Relaxed structures: BaHg2

Films of BaHg2 with (110) faces were cut to different thicknesses. Each has the bulk's composition, and bare surfaces. The in-plane lattice was held at the bulk's, and all atoms relaxed.

The (110) surface of BaHg2 (Imma), 4.3 Å film, relaxed in r2SCAN (our DFT code):
6
Lattice="6.579 -0.0166 0 -0.4932 6.5605 0 0 0 16.8933" pbc="T T F"
Hg 3.512 4.268 6.72
Ba 5.643 1.225 7.183
Hg 2.318 0.049 8.164
Hg 5.857 4.553 8.729
Ba 2.531 3.376 9.71
Hg 4.662 0.333 10.173

The (110) surface of BaHg2 (Imma), 4.3 Å film, relaxed in PBEsol (our DFT code):
6
Lattice="6.4399 -0.0002 0 -0.4668 6.423 0 0 0 16.8933" pbc="T T F"
Hg 3.386 4.198 6.771
Ba 5.518 1.25 7.177
Hg 2.255 0.037 8.193
Hg 5.758 4.489 8.7
Ba 2.495 3.276 9.716
Hg 4.627 0.328 10.122

The (110) surface of BaHg2 (Imma), 4.3 Å film, relaxed in WC (SIESTA):
6
Lattice="6.3673 -0.0067 0 -0.468 6.3501 0 0 0 16.8933" pbc="T T F"
Hg 3.229 4.289 6.929
Ba 5.358 1.39 7.123
Hg 2.12 0.045 8.319
Hg 5.799 4.42 8.574
Ba 2.56 3.075 9.771
Hg 4.689 0.176 9.964

The (110) surface of BaHg2 (Imma), 6.5 Å film, relaxed in r2SCAN (our DFT code):
9
Lattice="6.579 -0.0166 0 -0.4932 6.5605 0 0 0 19.0446" pbc="T T F"
Hg 3.641 4.568 6.649
Ba 5.692 1.309 7.26
Hg 2.283 0.01 8.015
Hg 5.932 4.75 8.761
Ba 2.533 3.128 9.522
Hg 4.398 0.074 10.284
Hg 6.02 2.635 11.029
Ba 0.49 6.146 11.784
Hg 3.889 4.337 12.396

The (110) surface of BaHg2 (Imma), 6.5 Å film, relaxed in PBEsol (our DFT code):
9
Lattice="6.4399 -0.0002 0 -0.4668 6.423 0 0 0 19.0446" pbc="T T F"
Hg 3.585 4.467 6.697
Ba 5.562 1.325 7.279
Hg 1.768 6.416 8.031
Hg 5.817 4.681 8.77
Ba 2.485 3.066 9.522
Hg 4.32 0.084 10.274
Hg 5.877 2.594 11.014
Ba 0.525 6.009 11.765
Hg 3.802 4.265 12.347

The (110) surface of BaHg2 (Imma), 6.5 Å film, relaxed in WC (SIESTA):
9
Lattice="6.3673 -0.0067 0 -0.468 6.3501 0 0 0 19.0446" pbc="T T F"
Hg 3.605 4.484 6.807
Ba 5.465 1.335 7.459
Hg 1.702 6.312 8.128
Hg 5.739 4.568 8.787
Ba 2.447 3.022 9.522
Hg 4.218 0.066 10.258
Hg 5.782 2.517 10.917
Ba 0.546 5.91 11.585
Hg 3.822 4.282 12.238

The (110) surface of BaHg2 (Imma), 8.6 Å film, relaxed in r2SCAN (our DFT code):
12
Lattice="6.579 -0.0166 0 -0.4932 6.5605 0 0 0 21.1958" pbc="T T F"
Hg 3.619 4.595 6.646
Ba 5.681 1.28 7.372
Hg 2.274 0.022 8.092
Hg 5.986 4.681 8.654
Ba 2.683 3.18 9.585
Hg 4.319 0.033 10.351
Hg 5.944 2.625 10.845
Ba 0.508 6.056 11.61
Hg 3.784 4.538 12.542
Hg 1.411 2.653 13.104
Ba 4.583 1.379 13.824
Hg 6.152 4.624 14.55

The (110) surface of BaHg2 (Imma), 8.6 Å film, relaxed in PBEsol (our DFT code):
12
Lattice="6.4399 -0.0002 0 -0.4668 6.423 0 0 0 21.1958" pbc="T T F"
Hg 3.55 4.491 6.707
Ba 5.548 1.304 7.4
Hg 2.216 0.002 8.118
Hg 5.838 4.619 8.694
Ba 2.598 3.111 9.59
Hg 4.257 0.036 10.335
Hg 5.796 2.593 10.86
Ba 0.548 5.94 11.606
Hg 3.749 4.432 12.501
Hg 1.397 2.627 13.077
Ba 4.505 1.325 13.796
Hg 6.037 4.561 14.489

The (110) surface of BaHg2 (Imma), 8.6 Å film, relaxed in WC (SIESTA):
12
Lattice="6.3673 -0.0067 0 -0.468 6.3501 0 0 0 21.1958" pbc="T T F"
Hg 3.548 4.44 6.839
Ba 5.466 1.321 7.506
Hg 1.726 6.305 8.173
Hg 5.774 4.545 8.738
Ba 2.532 3.021 9.639
Hg 3.773 6.342 10.303
Hg 5.695 2.597 10.893
Ba 0.57 5.924 11.557
Hg 3.695 4.393 12.457
Hg 1.376 2.64 13.023
Ba 4.471 1.267 13.69
Hg 5.921 4.498 14.357

The (110) surface of BaHg2 (Imma), 10.8 Å film, relaxed in r2SCAN (our DFT code):
15
Lattice="6.579 -0.0166 0 -0.4932 6.5605 0 0 0 23.347" pbc="T T F"
Hg 3.665 4.498 6.63
Ba 5.729 1.194 7.316
Hg 1.838 6.532 8.083
Hg 6.079 4.623 8.581
Ba 2.803 3.145 9.613
Hg 3.901 6.518 10.311
Hg 6.085 2.478 10.689
Ba 0.525 5.965 11.674
Hg 3.716 4.681 12.658
Hg 1.325 2.811 13.036
Ba 4.619 1.456 13.734
Hg 5.856 4.83 14.766
Hg 1.489 0.756 15.264
Ba 2.462 4.233 16.031
Hg 5.906 2.413 16.717

The (110) surface of BaHg2 (Imma), 10.8 Å film, relaxed in PBEsol (our DFT code):
15
Lattice="6.4399 -0.0002 0 -0.4668 6.423 0 0 0 23.347" pbc="T T F"
Hg 3.543 4.452 6.716
Ba 5.561 1.268 7.366
Hg 1.771 6.413 8.132
Hg 5.88 4.602 8.648
Ba 2.659 3.096 9.626
Hg 3.86 6.403 10.307
Hg 5.88 2.523 10.762
Ba 0.585 5.903 11.674
Hg 3.737 4.516 12.585
Hg 1.314 2.783 13.04
Ba 4.542 1.345 13.721
Hg 5.81 4.666 14.699
Hg 1.475 0.7 15.215
Ba 2.508 4.107 15.981
Hg 5.83 2.325 16.631

The (110) surface of BaHg2 (Imma), 10.8 Å film, relaxed in WC (SIESTA):
15
Lattice="6.3673 -0.0067 0 -0.468 6.3501 0 0 0 23.347" pbc="T T F"
Hg 3.556 4.41 6.858
Ba 5.486 1.294 7.504
Hg 1.758 6.291 8.211
Hg 5.809 4.539 8.744
Ba 2.567 3.006 9.679
Hg 3.842 6.294 10.314
Hg 5.745 2.543 10.841
Ba 0.624 5.891 11.674
Hg 3.75 4.399 12.506
Hg 1.261 2.779 13.033
Ba 4.442 1.262 13.668
Hg 5.735 4.607 14.603
Hg 1.41 0.701 15.136
Ba 2.522 4.05 15.843
Hg 5.77 2.351 16.489
